Relaxed structures: TaVN2

A uniaxial stress strained TaVN2 along [1-100]. Positive strain is tensile. The atoms and the rest of the lattice relaxed, so that the only stress is the imposed one.

TaVN2 (P-6), relaxed in r2SCAN (VASP):
{"group": "P-6", "cell": {"a": 5.068, "c": 5.564}, "sites": [["N", "6l", 0.0663, 0.3377, 0.2446], ["Ta", "1b", 0, 0, 0.5], ["Ta", "2i", "2/3", "1/3", 0.2502], ["V", "1a", 0, 0, 0], ["V", "1c", "1/3", "2/3", 0], ["V", "1d", "1/3", "2/3", 0.5]]}

TaVN2 (P-6), -0.75% uniaxial strain along [1-100], relaxed in r2SCAN (VASP):
{"group": "Pm", "cell": {"a": 5.044, "b": 5.569, "c": 5.044, "beta": 119.48}, "sites": [["N", "2c", 0.3997, 0.2444, 0.3952], ["N", "2c", 0.6039, 0.2446, 0.004], ["N", "2c", 0.9953, 0.2445, 0.5997], ["Ta", "1b", 0.3336, 0.5, 0.667], ["Ta", "2c", 0.0008, 0.2502, 0.001], ["V", "1a", 0.3332, 0, 0.6666], ["V", "1a", 0.6667, 0, 0.3334], ["V", "1b", 0.667, 0.5, 0.3332]]}

TaVN2 (P-6), -0.75% uniaxial strain along [1-100], relaxed in PBEsol (VASP):
{"group": "Pm", "cell": {"a": 5.014, "b": 5.53, "c": 5.014, "beta": 119.47}, "sites": [["N", "2c", 0.402, 0.2439, 0.3966], ["N", "2c", 0.6024, 0.2441, 0.0048], ["N", "2c", 0.9944, 0.244, 0.5973], ["Ta", "1b", 0.3336, 0.5, 0.6671], ["Ta", "2c", 0.0008, 0.2497, 0.001], ["V", "1a", 0.3333, 0, 0.6667], ["V", "1a", 0.6668, 0, 0.3335], ["V", "1b", 0.667, 0.5, 0.3332]]}

TaVN2 (P-6), +0.75% uniaxial strain along [1-100], relaxed in r2SCAN (VASP):
{"group": "Pm", "cell": {"a": 5.053, "b": 5.559, "c": 5.093, "beta": 119.74}, "sites": [["N", "2c", 0.0047, 0.2446, 0.3991], ["N", "2c", 0.3953, 0.2448, 0.9958], ["N", "2c", 0.6011, 0.2447, 0.6051], ["Ta", "1b", 0.6663, 0.5, 0.3332], ["Ta", "2c", 0.999, 0.2503, 0.9998], ["V", "1a", 0.3332, 0, 0.6666], ["V", "1a", 0.6667, 0, 0.3333], ["V", "1b", 0.3335, 0.5, 0.6671]]}

TaVN2 (P-6), +0.75% uniaxial strain along [1-100], relaxed in PBEsol (VASP):
{"group": "Pm", "cell": {"a": 5.024, "b": 5.519, "c": 5.063, "beta": 119.75}, "sites": [["N", "2c", 0.0056, 0.2441, 0.4014], ["N", "2c", 0.3968, 0.2443, 0.9949], ["N", "2c", 0.5987, 0.2442, 0.6037], ["Ta", "1b", 0.6663, 0.5, 0.3332], ["Ta", "2c", 0.9991, 0.2498, 0.9999], ["V", "1a", 0.3332, 0, 0.6666], ["V", "1a", 0.6666, 0, 0.3333], ["V", "1b", 0.3335, 0.5, 0.6671]]}

TaVN2 (P-6), +1.5% uniaxial strain along [1-100], relaxed in r2SCAN (VASP):
{"group": "Pm", "cell": {"a": 5.038, "b": 5.554, "c": 5.118, "beta": 119.49}, "sites": [["N", "2c", 0.005, 0.2446, 0.3986], ["N", "2c", 0.3954, 0.245, 0.9959], ["N", "2c", 0.6017, 0.2448, 0.6055], ["Ta", "1b", 0.666, 0.5, 0.3331], ["Ta", "2c", 0.9981, 0.2504, 0.9997], ["V", "1a", 0.3331, 0, 0.6664], ["V", "1a", 0.6668, 0, 0.3334], ["V", "1b", 0.3336, 0.5, 0.6675]]}

TaVN2 (P-6), +1.5% uniaxial strain along [1-100], relaxed in PBEsol (VASP):
{"group": "Pm", "cell": {"a": 5.009, "b": 5.514, "c": 5.088, "beta": 119.49}, "sites": [["N", "2c", 0.0059, 0.2441, 0.4009], ["N", "2c", 0.3969, 0.2445, 0.995], ["N", "2c", 0.5994, 0.2443, 0.6041], ["Ta", "1b", 0.6659, 0.5, 0.3331], ["Ta", "2c", 0.9981, 0.2499, 0.9997], ["V", "1a", 0.333, 0, 0.6665], ["V", "1a", 0.6667, 0, 0.3333], ["V", "1b", 0.3336, 0.5, 0.6676]]}

TaVN2 (P-6), +1.5% uniaxial strain along [1-100], other dimensions held, relaxed in r2SCAN (VASP):
{"group": "Pm", "cell": {"a": 5.068, "b": 5.565, "c": 5.125, "beta": 119.63}, "sites": [["N", "2c", 0.0038, 0.245, 0.606], ["N", "2c", 0.3934, 0.2448, 0.398], ["N", "2c", 0.6014, 0.2451, 0.996], ["Ta", "1b", 0.667, 0.5, 0.3332], ["Ta", "2c", 0.0011, 0.2504, 0.9998], ["V", "1a", 0.3333, 0, 0.6665], ["V", "1a", 0.6665, 0, 0.3334], ["V", "1b", 0.3338, 0.5, 0.6673]]}

TaVN2 (P-6), +1.5% uniaxial strain along [1-100], other dimensions held, relaxed in PBEsol (VASP):
{"group": "Pm", "cell": {"a": 5.038, "b": 5.525, "c": 5.095, "beta": 119.63}, "sites": [["N", "2c", 0.0047, 0.2445, 0.6046], ["N", "2c", 0.3948, 0.2443, 0.4004], ["N", "2c", 0.5989, 0.2446, 0.9951], ["Ta", "1b", 0.667, 0.5, 0.3331], ["Ta", "2c", 0.0011, 0.2499, 0.9998], ["V", "1a", 0.3334, 0, 0.6666], ["V", "1a", 0.6666, 0, 0.3333], ["V", "1b", 0.3338, 0.5, 0.6673]]}
